Crystal record: Ba4SrMgN2Bi2 (Cmmm)

Ba4SrMgN2Bi2 was derived from Ba2SrNBi (P4/mmm) by replacing 50% of the Sr by Ca in an ordered pattern, then replacing Ca by Mg.

Structure relaxed by r2SCAN in the program VASP. Relaxed separately: the hybrid HSE06 (VASP), PBEsol (VASP) and the machine-learned potential SevenNet-0.

Computing times, on virtual CPUs of a shared Intel Xeon server
Method | k-points | One run
r2SCAN (VASP) | 4×4×5 | 7 min on 2 CPUs
PBEsol (VASP) | 4×4×5 | 3.4 min on 2 CPUs
LAK (VASP) | 4×4×5 | 7 min on 2 CPUs
HSE12 (VASP) | 2×2×3 | 2.5 min on 12 CPUs
HSE06 (VASP) | 2×2×3 | 3.6 min on 16 CPUs
SevenNet-0 | n/a | under 1 s on 1 CPU
One run is the wall time to compute the 10-atom cell from scratch, at fixed geometry with those k-points, plus any analysis of its bands, orbitals and charges, which differs between methods. Semilocal runs correct the energies, forces and stresses of HSE06 (VASP) for a coarse k-mesh, and a single run's time leaves them out.

Spin-orbit coupling is left out of the properties listed below, though the crystal holds Bi. The HSE06 k-mesh is coarse, which can put its gap about 0.1 eV off.

The crystal is orthorhombic (Cmmm). Its primitive cell in extended XYZ format, in Å:
10
Lattice="0 -5.6892 4.8124 0 5.6892 4.8124 -5.6084 0 0" pbc="T T T"
N 0 0 2.035
N 0 0 7.59
Mg 0 0 0
Sr 0 0 4.812
Ba 0 2.845 2.406
Ba 0 -2.845 2.406
Ba -2.804 0 2.157
Ba -2.804 0 7.468
Bi -2.804 -2.506 4.812
Bi -2.804 2.506 4.812

At 0 K, PBEsol finds no imaginary vibration at the zone centre, though SevenNet-0 finds a vibration that is very soft or unstable.

Property | r2SCAN | HSE06 | PBEsol | SevenNet-0
Band gap (eV) | 0.07 | 0.21 | 0.00 | n/a
Formation energy (eV/atom) | −0.959 | −0.842 | −0.834 | −0.787
Volume per atom (Å³) | 30.71 | 30.49 | 29.53 | 31.77
Bulk modulus (GPa) | 42 | n/a | 44 | 39
Shear modulus (GPa) | 30 | n/a | 31 | 19
Debye temperature from elasticity (K) | 234 | n/a | 236 | 191
Highest TO phonon at Γ (cm⁻¹) | n/a | n/a | 496 | 479

The r2SCAN gap is so narrow that the bands may be crossed or inverted.